Relaxed structures: Hf2ZrTiS8

Sheets with different numbers of layers were taken from layered Hf2ZrTiS8, stacked as in the bulk. Each sheet stands free in vacuum, and its atoms and in-plane lattice relaxed.

Hf2ZrTiS8 (P2/m), relaxed in r2SCAN+D3(BJ):
{"group": "P2/m", "cell": {"a": 8.499, "b": 3.591, "c": 8.537, "beta": 93.6}, "sites": [["Hf", "2m", 0.2525, 0, 0.2422], ["S", "2m", 0.2123, 0, 0.5355], ["S", "2m", 0.3045, 0, 0.9558], ["S", "2n", 0.0432, 0.5, 0.205], ["S", "2n", 0.461, 0.5, 0.2797], ["Ti", "1e", 0.5, 0.5, 0], ["Zr", "1f", 0, 0.5, 0.5]]}

A sheet of Hf2ZrTiS8 (P2/m), 1 layer, relaxed in r2SCAN+D3(BJ):
12
Lattice="3.5998 0 0 0 12.4402 0 0 0 15.9734" pbc="T T F"
S 1.8 1.009 6.515
S 0 4.216 6.544
S 1.8 7.354 6.587
S 0 10.274 6.589
Zr 1.8 3.121 7.987
Hf 0 6.297 8.023
Ti 1.8 9.341 7.987
Hf 0 12.386 7.951
S 0 2.026 9.429
S 0 8.409 9.384
S 1.8 11.328 9.386
S 1.8 5.234 9.459

A sheet of Hf2ZrTiS8 (P2/m), 1 layer, relaxed in PBE+D3(BJ):
12
Lattice="3.5766 0 0 0 12.3541 0 0 0 15.9734" pbc="T T F"
S 1.788 1.005 6.495
S 0 4.185 6.526
S 1.788 7.305 6.566
S 0 10.198 6.571
Zr 1.788 3.1 7.987
Hf 0 6.254 8.022
Ti 1.788 9.277 7.987
Hf 0 12.3 7.951
S 0 2.014 9.448
S 0 8.355 9.402
S 1.788 11.248 9.407
S 1.788 5.194 9.479

A sheet of Hf2ZrTiS8 (P2/m), 2 layers, relaxed in r2SCAN+D3(BJ):
24
Lattice="3.5962 0 0 0 12.429 0 0 0 21.6805" pbc="T T F"
S 1.798 1.001 6.44
S 0 4.219 6.459
S 1.798 7.359 6.522
S 0 10.262 6.535
Zr 1.798 3.121 7.901
Hf 0 6.293 7.946
Ti 1.798 9.338 7.943
Hf 0 12.377 7.882
S 0 2.035 9.349
S 0 8.395 9.328
S 1.798 11.329 9.328
S 1.798 5.223 9.378
S 1.798 7.251 12.302
S 0 10.439 12.332
S 1.798 1.144 12.352
S 0 4.078 12.352
Ti 1.798 3.135 13.737
Hf 0 6.181 13.735
Hf 0 0.096 13.798
Zr 1.798 9.352 13.779
S 0 2.212 15.146
S 1.798 5.115 15.159
S 0 8.254 15.221
S 1.798 11.472 15.24

A sheet of Hf2ZrTiS8 (P2/m), 2 layers, relaxed in PBE+D3(BJ):
24
Lattice="3.5705 0 0 0 12.3327 0 0 0 21.6805" pbc="T T F"
S 1.785 0.994 6.48
S 0 4.183 6.497
S 1.785 7.306 6.562
S 0 10.174 6.583
Hf 0 12.279 7.944
Zr 1.785 3.097 7.96
Hf 0 6.243 8.003
Ti 1.785 9.266 8.015
S 0 2.022 9.426
S 0 8.33 9.411
S 1.785 11.241 9.413
S 1.785 5.175 9.455
S 1.785 7.201 12.225
S 1.785 1.136 12.267
S 0 4.047 12.269
S 0 10.355 12.255
Hf 0 0.098 13.737
Ti 1.785 3.111 13.665
Hf 0 6.133 13.677
Zr 1.785 9.28 13.721
S 0 2.203 15.098
S 1.785 5.071 15.119
S 0 8.193 15.183
S 1.785 11.383 15.2

A sheet of Hf2ZrTiS8 (P2/m), 3 layers, relaxed in r2SCAN+D3(BJ):
36
Lattice="3.595 0 0 0 12.424 0 0 0 27.3876" pbc="T T F"
S 1.797 1.001 6.372
S 0 4.216 6.394
S 1.797 7.354 6.455
S 0 10.256 6.467
Zr 1.797 3.119 7.836
Hf 0 12.371 7.814
Hf 0 6.288 7.88
Ti 1.797 9.333 7.876
S 0 2.032 9.283
S 1.797 5.219 9.314
S 0 8.391 9.262
S 1.797 11.324 9.26
S 1.797 7.242 12.228
S 0 10.442 12.25
S 1.797 1.155 12.29
S 0 4.073 12.298
Hf 0 0.098 13.723
Ti 1.797 3.139 13.694
Hf 0 6.181 13.664
Zr 1.797 9.351 13.694
S 0 2.205 15.09
S 1.797 5.124 15.098
S 0 8.261 15.138
S 1.797 11.461 15.159
S 1.797 1.06 18.074
S 0 4.247 18.105
S 1.797 7.379 18.128
S 0 10.312 18.126
Ti 1.797 9.369 19.512
Hf 0 12.414 19.507
Zr 1.797 3.16 19.551
Hf 0 6.332 19.573
S 0 8.447 20.921
S 1.797 11.349 20.932
S 0 2.062 20.994
S 1.797 5.278 21.015

A sheet of Hf2ZrTiS8 (P2/m), 3 layers, relaxed in PBE+D3(BJ):
36
Lattice="3.5686 0 0 0 12.3256 0 0 0 27.3876" pbc="T T F"
S 1.784 0.993 6.481
S 0 4.179 6.501
S 1.784 7.299 6.564
S 0 10.167 6.583
Hf 0 12.271 7.944
Zr 1.784 3.094 7.965
Hf 0 6.238 8.007
Ti 1.784 9.26 8.017
S 0 2.019 9.43
S 0 8.325 9.414
S 1.784 11.234 9.414
S 1.784 5.171 9.461
S 1.784 7.188 12.211
S 0 10.355 12.231
S 1.784 1.148 12.267
S 0 4.038 12.281
Hf 0 0.099 13.72
Ti 1.784 3.114 13.694
Hf 0 6.13 13.667
Zr 1.784 9.277 13.694
S 0 2.191 15.107
S 1.784 5.081 15.121
S 0 8.199 15.157
S 1.784 11.366 15.176
S 1.784 1.058 17.927
S 0 4.21 17.958
S 1.784 7.32 17.973
S 0 10.23 17.974
Zr 1.784 3.135 19.423
Hf 0 6.283 19.444
Ti 1.784 9.294 19.371
Hf 0 12.316 19.381
S 0 8.388 20.805
S 1.784 11.255 20.823
S 0 2.049 20.887
S 1.784 5.235 20.907
